Relaxed structures: ZrMoN2

Biaxial strain was applied to ZrMoN2 in the (11-20) plane. Positive strain is tensile. The atoms and the rest of the lattice relaxed, so that the only stress is the imposed one.

ZrMoN2 (P-3m1), +0.5% biaxial strain in the (11-20) plane, relaxed in PBE (Quantum ESPRESSO):
{"group": "C2/m", "cell": {"a": 5.167, "b": 2.958, "c": 5.873, "beta": 90.0}, "sites": [["Mo", "2a", 0, 0, 0], ["N", "4i", 0.1678, 0.5, 0.236], ["Zr", "2c", 0, 0, 0.5]]}

ZrMoN2 (P-3m1), +1.5% biaxial strain in the (11-20) plane, relaxed in PBE (Quantum ESPRESSO):
{"group": "C2/m", "cell": {"a": 5.219, "b": 2.939, "c": 5.932, "beta": 90.0}, "sites": [["Mo", "2a", 0, 0, 0], ["N", "4i", 0.1698, 0.5, 0.2354], ["Zr", "2c", 0, 0, 0.5]]}

ZrMoN2 (P-3m1), +1.5% biaxial strain in the (11-20) plane, other dimensions held, relaxed in PBE (Quantum ESPRESSO):
{"group": "C2/m", "cell": {"a": 5.219, "b": 2.968, "c": 5.932, "beta": 90.0}, "sites": [["Mo", "2a", 0, 0, 0], ["N", "4i", 0.1685, 0.5, 0.2356], ["Zr", "2c", 0, 0, 0.5]]}
